Relaxed structures: PtAu3

One point defect at a time was put into PtAu3: Au vacancy (site 1 of 3); Au vacancy (site 3 of 3); C interstitial. The perfect cell has 32 atoms. Its lattice was held, and the atoms relaxed.

PtAu3 (Pmm2), relaxed in r2SCAN:
{"group": "Pmm2", "cell": {"a": 2.84, "b": 4.825, "c": 4.943}, "sites": [["Au", "1b", 0, 0.5, 0.352], ["Au", "1c", 0.5, 0, 0.5195], ["Au", "1d", 0.5, 0.5, 0.8582], ["Pt", "1a", 0, 0, 0.0181]]}

PtAu3 (Pmm2), relaxed in PBEsol:
{"group": "Pmm2", "cell": {"a": 2.818, "b": 4.776, "c": 4.9}, "sites": [["Au", "1b", 0, 0.5, 0.3525], ["Au", "1c", 0.5, 0, 0.5192], ["Au", "1d", 0.5, 0.5, 0.8583], ["Pt", "1a", 0, 0, 0.0178]]}

PtAu3 (Pmm2), relaxed in r2SCAN+rVV10:
{"group": "Pmm2", "cell": {"a": 2.83, "b": 4.792, "c": 4.916}, "sites": [["Au", "1b", 0, 0.5, 0.3518], ["Au", "1c", 0.5, 0, 0.5198], ["Au", "1d", 0.5, 0.5, 0.8577], ["Pt", "1a", 0, 0, 0.0185]]}

A neutral Au vacancy (site 1 of 3) in PtAu3 (Pmm2), 32-atom cell, relaxed in r2SCAN:
{"group": "Imm2", "cell": {"a": 9.65, "b": 11.361, "c": 9.887}, "sites": [["Au", "2a", 0, 0, 0.4304], ["Au", "2b", 0, 0.5, 0.4298], ["Au", "2b", 0, 0.5, 0.9288], ["Au", "4d", 0, 0.1205, 0.6921], ["Au", "4d", 0, 0.1227, 0.1787], ["Au", "4d", 0, 0.2433, 0.9305], ["Au", "4d", 0, 0.2497, 0.4298], ["Au", "4d", 0, 0.3734, 0.6838], ["Au", "4d", 0, 0.3738, 0.1816], ["Au", "8e", 0.2449, 0.1227, 0.0047], ["Au", "8e", 0.2498, 0.1258, 0.5059], ["Pt", "4c", 0.2493, 0, 0.254], ["Pt", "4c", 0.2498, 0.5, 0.2542], ["Pt", "8e", 0.2494, 0.2493, 0.7557]]}

A neutral Au vacancy (site 1 of 3) in PtAu3 (Pmm2), 32-atom cell, relaxed in PBEsol:
{"group": "Imm2", "cell": {"a": 9.552, "b": 11.273, "c": 9.801}, "sites": [["Au", "2a", 0, 0, 0.4285], ["Au", "2a", 0, 0, 0.9277], ["Au", "2b", 0, 0.5, 0.4291], ["Au", "4d", 0, 0.1261, 0.1801], ["Au", "4d", 0, 0.1265, 0.682], ["Au", "4d", 0, 0.2503, 0.4286], ["Au", "4d", 0, 0.2563, 0.929], ["Au", "4d", 0, 0.3772, 0.1774], ["Au", "4d", 0, 0.3791, 0.6896], ["Au", "8e", 0.2454, 0.377, 0.0061], ["Au", "8e", 0.2498, 0.3743, 0.5073], ["Pt", "4c", 0.2493, 0.5, 0.2555], ["Pt", "4c", 0.2499, 0.5, 0.756], ["Pt", "8e", 0.2495, 0.2506, 0.757]]}

A neutral Au vacancy (site 1 of 3) in PtAu3 (Pmm2), 32-atom cell, relaxed in r2SCAN+rVV10:
{"group": "Imm2", "cell": {"a": 9.583, "b": 11.321, "c": 9.833}, "sites": [["Au", "2a", 0, 0, 0.4299], ["Au", "2b", 0, 0.5, 0.4291], ["Au", "2b", 0, 0.5, 0.9282], ["Au", "4d", 0, 0.1206, 0.6912], ["Au", "4d", 0, 0.1225, 0.1778], ["Au", "4d", 0, 0.2435, 0.9297], ["Au", "4d", 0, 0.2497, 0.4292], ["Au", "4d", 0, 0.3734, 0.6827], ["Au", "4d", 0, 0.3738, 0.1808], ["Au", "8e", 0.2449, 0.1227, 0.0052], ["Au", "8e", 0.2497, 0.1258, 0.5067], ["Pt", "4c", 0.2494, 0, 0.255], ["Pt", "4c", 0.2499, 0, 0.7553], ["Pt", "8e", 0.2495, 0.2496, 0.7563]]}

A neutral Au vacancy (site 3 of 3) in PtAu3 (Pmm2), 32-atom cell, relaxed in r2SCAN:
{"group": "Imm2", "cell": {"a": 9.65, "b": 11.361, "c": 9.887}, "sites": [["Au", "2a", 0, 0, 0.6755], ["Au", "2b", 0, 0.5, 0.1785], ["Au", "2b", 0, 0.5, 0.6767], ["Au", "4c", 0.2443, 0, 0.0158], ["Au", "4c", 0.2486, 0, 0.5109], ["Au", "4d", 0, 0.1207, 0.4135], ["Au", "4d", 0, 0.1228, 0.9272], ["Au", "4d", 0, 0.2424, 0.1754], ["Au", "4d", 0, 0.2494, 0.6765], ["Au", "4d", 0, 0.3734, 0.4228], ["Au", "4d", 0, 0.3746, 0.9257], ["Au", "8e", 0.2499, 0.2504, 0.5126], ["Pt", "8e", 0.2494, 0.1249, 0.2616], ["Pt", "8e", 0.25, 0.1248, 0.7618]]}

A neutral Au vacancy (site 3 of 3) in PtAu3 (Pmm2), 32-atom cell, relaxed in PBEsol:
{"group": "Imm2", "cell": {"a": 9.552, "b": 11.273, "c": 9.801}, "sites": [["Au", "2a", 0, 0, 0.6763], ["Au", "2b", 0, 0.5, 0.1787], ["Au", "2b", 0, 0.5, 0.6773], ["Au", "4c", 0.2449, 0, 0.0146], ["Au", "4c", 0.2488, 0, 0.5103], ["Au", "4d", 0, 0.1211, 0.4154], ["Au", "4d", 0, 0.1228, 0.9281], ["Au", "4d", 0, 0.2432, 0.1763], ["Au", "4d", 0, 0.2493, 0.677], ["Au", "4d", 0, 0.3736, 0.4239], ["Au", "4d", 0, 0.3745, 0.9261], ["Au", "8e", 0.2499, 0.2503, 0.5118], ["Pt", "8e", 0.249, 0.1246, 0.2608], ["Pt", "8e", 0.2499, 0.375, 0.2611]]}

A neutral Au vacancy (site 3 of 3) in PtAu3 (Pmm2), 32-atom cell, relaxed in r2SCAN+rVV10:
{"group": "Imm2", "cell": {"a": 9.583, "b": 11.321, "c": 9.833}, "sites": [["Au", "2a", 0, 0, 0.6756], ["Au", "2b", 0, 0.5, 0.1782], ["Au", "2b", 0, 0.5, 0.6765], ["Au", "4c", 0.2442, 0, 0.0157], ["Au", "4c", 0.2488, 0, 0.511], ["Au", "4d", 0, 0.1207, 0.4139], ["Au", "4d", 0, 0.1227, 0.9276], ["Au", "4d", 0, 0.2426, 0.1753], ["Au", "4d", 0, 0.2493, 0.6764], ["Au", "4d", 0, 0.3735, 0.423], ["Au", "4d", 0, 0.3746, 0.9255], ["Au", "8e", 0.2498, 0.2502, 0.5124], ["Pt", "8e", 0.2491, 0.1247, 0.2614], ["Pt", "8e", 0.25, 0.3751, 0.2619]]}

A neutral C interstitial in PtAu3 (Pmm2), 32-atom cell, relaxed in r2SCAN:
33
Lattice="-5.6804 -4.825 4.9434 -5.6804 -4.825 -4.9434 5.6804 -4.825 4.9434" pbc="T T T"
Pt -5.657 -4.869 -4.83
Au -4.217 -4.87 -2.417
Au -7.077 -7.295 -0.734
Au -4.217 -7.278 -0.741
Au -1.358 -7.295 -0.734
Au -1.36 -2.435 -0.736
Pt -5.731 -4.899 0.031
Pt -2.704 -4.899 0.031
Pt -8.458 -9.694 0.114
Pt -5.635 -9.645 0.065
Pt -2.8 -9.645 0.065
Pt 0.058 -4.859 0.066
C -4.217 -3.941 0.749
Au -8.464 -7.28 1.708
Au -5.628 -7.262 1.709
Au -2.806 -7.262 1.709
Au 0.029 -7.28 1.708
Au 0.04 -2.46 1.72
Au -2.772 -2.376 1.736
Au -7.033 -9.684 2.531
Au -1.401 -9.684 2.531
Au -4.217 -9.646 2.549
Au 1.463 -4.846 2.525
Au -1.362 -4.87 2.56
Au -4.217 -4.875 2.71
Au 1.463 -7.147 4.141
Au -4.217 -12.076 4.239
Au -4.217 -7.277 4.238
Au -1.394 -7.26 4.207
Pt -2.812 -9.684 5.009
Au -2.794 -7.285 6.664
Au 0.018 -7.201 6.679
Au -1.393 -9.695 7.503

A neutral C interstitial in PtAu3 (Pmm2), 32-atom cell, relaxed in PBEsol:
33
Lattice="-5.6367 -4.7758 4.9003 -5.6367 -4.7758 -4.9003 5.6367 -4.7758 4.9003" pbc="T T T"
Pt -5.612 -4.818 -4.791
Au -4.185 -4.814 -2.391
Au -7.016 -7.217 -0.727
Au -4.185 -7.2 -0.732
Au -1.354 -7.217 -0.727
Au -1.349 -2.41 -0.732
Pt -5.677 -4.844 0.04
Pt -2.693 -4.844 0.04
Pt -8.395 -9.594 0.109
Pt -5.59 -9.554 0.065
Pt -2.78 -9.554 0.065
Pt 0.057 -4.812 0.064
C -4.185 -3.841 0.766
Au -8.398 -7.202 1.687
Au -5.585 -7.194 1.698
Au -2.784 -7.194 1.698
Au 0.029 -7.202 1.687
Au -2.748 -2.364 1.719
Au 0.042 -2.43 1.708
Au -6.983 -9.586 2.512
Au -4.185 -9.558 2.524
Au -1.386 -9.586 2.512
Au -1.35 -4.82 2.538
Au 1.452 -4.793 2.502
Au -4.185 -4.84 2.671
Au 1.452 -7.088 4.092
Au -4.185 -11.962 4.193
Au -4.185 -7.209 4.201
Au -1.384 -7.186 4.168
Pt -2.79 -9.587 4.964
Au -2.775 -7.205 6.608
Au 0.015 -7.14 6.619
Au -1.383 -9.596 7.438

A neutral C interstitial in PtAu3 (Pmm2), 32-atom cell, relaxed in r2SCAN+rVV10:
33
Lattice="-5.6603 -4.7916 4.9163 -5.6603 -4.7916 -4.9163 5.6603 -4.7916 4.9163" pbc="T T T"
Pt -5.637 -4.836 -4.803
Au -4.202 -4.832 -2.399
Au -7.05 -7.245 -0.731
Au -4.202 -7.224 -0.735
Au -1.355 -7.245 -0.731
Au -1.356 -2.419 -0.733
Pt -5.711 -4.866 0.031
Pt -2.694 -4.866 0.031
Pt -8.428 -9.628 0.114
Pt -5.614 -9.58 0.064
Pt -2.791 -9.58 0.064
Pt 0.059 -4.827 0.065
C -4.202 -3.899 0.752
Au -8.434 -7.227 1.696
Au -5.608 -7.212 1.703
Au -2.797 -7.212 1.703
Au 0.029 -7.227 1.696
Au -2.76 -2.362 1.727
Au 0.041 -2.441 1.713
Au -7.009 -9.616 2.518
Au -4.202 -9.582 2.533
Au -1.396 -9.616 2.518
Au -1.358 -4.836 2.545
Au 1.458 -4.81 2.511
Au -4.202 -4.849 2.693
Au 1.458 -7.1 4.111
Au -4.202 -11.998 4.21
Au -4.202 -7.23 4.216
Au -1.388 -7.21 4.184
Pt -2.803 -9.619 4.981
Au -2.785 -7.232 6.63
Au 0.016 -7.154 6.643
Au -1.386 -9.627 7.461
